Relaxed structures: Sc2NiAg

In Sc2NiAg, every Ni atom was replaced by Co or Pt. Each began in the structure of Sc2NiAg, and the atoms and the lattice relaxed within its symmetry.

Sc2NiAg (P4/mmm), relaxed in SOGGA (VASP):
{"group": "P4/mmm", "cell": {"a": 3.183, "c": 6.787}, "sites": [["Ag", "1d", 0.5, 0.5, 0.5], ["Ni", "1c", 0.5, 0.5, 0], ["Sc", "2g", 0, 0, 0.2235]]}

Sc2NiAg (P4/mmm), relaxed in HSE06 (our DFT code):
{"group": "P4/mmm", "cell": {"a": 3.201, "c": 6.987}, "sites": [["Ag", "1d", 0.5, 0.5, 0.5], ["Ni", "1c", 0.5, 0.5, 0], ["Sc", "2g", 0, 0, 0.2213]]}

Sc2NiAg (P4/mmm), relaxed in HSE12s (our DFT code):
{"group": "P4/mmm", "cell": {"a": 3.2, "c": 7.017}, "sites": [["Ag", "1d", 0.5, 0.5, 0.5], ["Ni", "1c", 0.5, 0.5, 0], ["Sc", "2g", 0, 0, 0.2206]]}

Sc2CoAg (P4/mmm), spin-polarized, relaxed in PBEsol (our DFT code):
{"group": "P4/mmm", "cell": {"a": 3.113, "c": 7.0}, "sites": [["Ag", "1d", 0.5, 0.5, 0.5], ["Co", "1c", 0.5, 0.5, 0], ["Sc", "2g", 0, 0, 0.2167]]}

Sc2CoAg (P4/mmm), spin-polarized, relaxed in SOGGA (VASP):
{"group": "P4/mmm", "cell": {"a": 3.111, "c": 6.978}, "sites": [["Ag", "1d", 0.5, 0.5, 0.5], ["Co", "1c", 0.5, 0.5, 0], ["Sc", "2g", 0, 0, 0.2173]]}

Sc2CoAg (P4/mmm), spin-polarized, relaxed in HSE06 (our DFT code):
{"group": "P4/mmm", "cell": {"a": 3.297, "c": 6.775}, "sites": [["Ag", "1d", 0.5, 0.5, 0.5], ["Co", "1c", 0.5, 0.5, 0], ["Sc", "2g", 0, 0, 0.2262]]}

Sc2CoAg (P4/mmm), spin-polarized, relaxed in HSE12s (our DFT code):
{"group": "P4/mmm", "cell": {"a": 3.322, "c": 6.812}, "sites": [["Ag", "1d", 0.5, 0.5, 0.5], ["Co", "1c", 0.5, 0.5, 0], ["Sc", "2g", 0, 0, 0.2274]]}

Sc2PtAg (P4/mmm), relaxed in SOGGA (VASP):
{"group": "P4/mmm", "cell": {"a": 3.313, "c": 6.611}, "sites": [["Ag", "1d", 0.5, 0.5, 0.5], ["Pt", "1c", 0.5, 0.5, 0], ["Sc", "2g", 0, 0, 0.2383]]}

Sc2PtAg (P4/mmm), relaxed in HSE06 (our DFT code):
{"group": "P4/mmm", "cell": {"a": 3.312, "c": 6.935}, "sites": [["Ag", "1d", 0.5, 0.5, 0.5], ["Pt", "1c", 0.5, 0.5, 0], ["Sc", "2g", 0, 0, 0.23]]}

Sc2PtAg (P4/mmm), relaxed in HSE12s (our DFT code):
{"group": "P4/mmm", "cell": {"a": 3.32, "c": 6.925}, "sites": [["Ag", "1d", 0.5, 0.5, 0.5], ["Pt", "1c", 0.5, 0.5, 0], ["Sc", "2g", 0, 0, 0.2297]]}

Sc2PtAg (P4/mmm), held on the lattice of Sc2NiAg, relaxed in r2SCAN (our DFT code):
{"group": "P4/mmm", "cell": {"a": 3.212, "c": 6.877}, "sites": [["Ag", "1d", 0.5, 0.5, 0.5], ["Pt", "1c", 0.5, 0.5, 0], ["Sc", "2g", 0, 0, 0.2361]]}

Sc2PtAg (P4/mmm), held on the lattice of Sc2NiAg, relaxed in PBEsol (our DFT code):
{"group": "P4/mmm", "cell": {"a": 3.185, "c": 6.806}, "sites": [["Ag", "1d", 0.5, 0.5, 0.5], ["Pt", "1c", 0.5, 0.5, 0], ["Sc", "2g", 0, 0, 0.2368]]}

Sc2PtAg (P4/mmm), held on the lattice of Sc2NiAg, relaxed in SOGGA (VASP):
{"group": "P4/mmm", "cell": {"a": 3.183, "c": 6.788}, "sites": [["Ag", "1d", 0.5, 0.5, 0.5], ["Pt", "1c", 0.5, 0.5, 0], ["Sc", "2g", 0, 0, 0.2371]]}

Sc2PtAg (P4/mmm), held on the lattice of Sc2NiAg, relaxed in HSE06 (our DFT code):
{"group": "P4/mmm", "cell": {"a": 3.201, "c": 6.987}, "sites": [["Ag", "1d", 0.5, 0.5, 0.5], ["Pt", "1c", 0.5, 0.5, 0], ["Sc", "2g", 0, 0, 0.2315]]}

Sc2PtAg (P4/mmm), held on the lattice of Sc2NiAg, relaxed in HSE12s (our DFT code):
{"group": "P4/mmm", "cell": {"a": 3.201, "c": 7.016}, "sites": [["Ag", "1d", 0.5, 0.5, 0.5], ["Pt", "1c", 0.5, 0.5, 0], ["Sc", "2g", 0, 0, 0.2307]]}
